Relaxed structures: MnSe2

Biaxial strain was applied to MnSe2 in the (001) plane. Positive strain is tensile. The atoms and the rest of the lattice relaxed, so that the only stress is the imposed one.

MnSe2 (Pa-3), +1% biaxial strain in the (001) plane, spin-polarized, not the ground state, relaxed in PBEsol:
{"group": "Pbca", "cell": {"a": 5.776, "b": 5.853, "c": 5.853}, "sites": [["Mn", "4a", 0, 0, 0], ["Se", "8c", 0.1271, 0.6283, 0.872]]}

MnSe2 (Pa-3), +2% biaxial strain in the (001) plane, spin-polarized, not the ground state, relaxed in PBEsol:
{"group": "Pbca", "cell": {"a": 5.758, "b": 5.91, "c": 5.91}, "sites": [["Mn", "4a", 0, 0, 0], ["Se", "8c", 0.1265, 0.6287, 0.8719]]}

MnSe2 (Pa-3), +3% biaxial strain in the (001) plane, spin-polarized, not the ground state, relaxed in PBEsol:
{"group": "Pbca", "cell": {"a": 5.742, "b": 5.968, "c": 5.968}, "sites": [["Mn", "4a", 0, 0, 0], ["Se", "8c", 0.126, 0.6291, 0.8718]]}

MnSe2 (Pa-3), +3% biaxial strain in the (001) plane, other dimensions held, spin-polarized, not the ground state, relaxed in PBEsol:
{"group": "Pbca", "cell": {"a": 5.795, "b": 5.968, "c": 5.968}, "sites": [["Mn", "4a", 0, 0, 0], ["Se", "8c", 0.1266, 0.6287, 0.872]]}
